Relaxed structures: Fe2Co3

The amount of Ru in Fe2Co3 was varied, by putting it in place of one Fe atom (site 1 of 2) in cells of 40 and 10 atoms. In each cell the atoms and the lattice relaxed.

Fe2Co3 (P-6m2), spin-polarized, relaxed in HSE06 (doubtful):
{"group": "P-6m2", "cell": {"a": 2.606, "c": 21.006}, "sites": [["Co", "1a", 0, 0, 0], ["Co", "1d", "1/3", "2/3", 0.5], ["Co", "2g", 0, 0, 0.3998], ["Co", "2h", "1/3", "2/3", 0.2952], ["Fe", "2g", 0, 0, 0.1953], ["Fe", "2h", "1/3", "2/3", 0.0944]]}

Ru substituting for Fe (site 1 of 2) in Fe2Co3 (P-6m2), 6.25% Ru, spin-polarized, relaxed in PBEsol (doubtful):
{"group": "P3m1", "cell": {"a": 4.907, "c": 19.653}, "sites": [["Co", "1a", 0, 0, 0.0008], ["Co", "1a", 0, 0, 0.3986], ["Co", "1a", 0, 0, 0.5998], ["Co", "1c", "2/3", "1/3", 0.2972], ["Co", "1c", "2/3", "1/3", 0.4989], ["Co", "1c", "2/3", "1/3", 0.7022], ["Co", "3d", 0, 0.5, 0.3983], ["Co", "3d", 0.1666, 0.3332, 0.2971], ["Co", "3d", 0.1668, 0.3336, 0.4991], ["Co", "3d", 0.1689, 0.3377, 0.7004], ["Co", "3d", 0.5005, 0.001, 0.5998], ["Co", "3d", 0.5006, 0.0013, 0.0016], ["Fe", "1a", 0, 0, 0.197], ["Fe", "1c", "2/3", "1/3", 0.1017], ["Fe", "1c", "2/3", "1/3", 0.9], ["Fe", "3d", 0.0001, 0.5, 0.1972], ["Fe", "3d", 0.0013, 0.5007, 0.8037], ["Fe", "3d", 0.1665, 0.3329, 0.1018], ["Fe", "3d", 0.1692, 0.3384, 0.9015], ["Ru", "1a", 0, 0, 0.8028]]}

Ru substituting for Fe (site 1 of 2) in Fe2Co3 (P-6m2), 25% Ru, spin-polarized, relaxed in PBEsol (doubtful):
10
Lattice="2.4956 0 0 -1.2478 2.1613 0 0 0 19.7012" pbc="T T T"
Co 0 0 0.086
Fe 0 1.441 2.045
Fe 0 0 3.909
Co 0 1.441 5.859
Co 0 0 7.834
Co 0 1.441 9.793
Co 0 0 11.759
Co 0 1.441 13.714
Ru 0 0 15.826
Fe 0 1.441 17.831
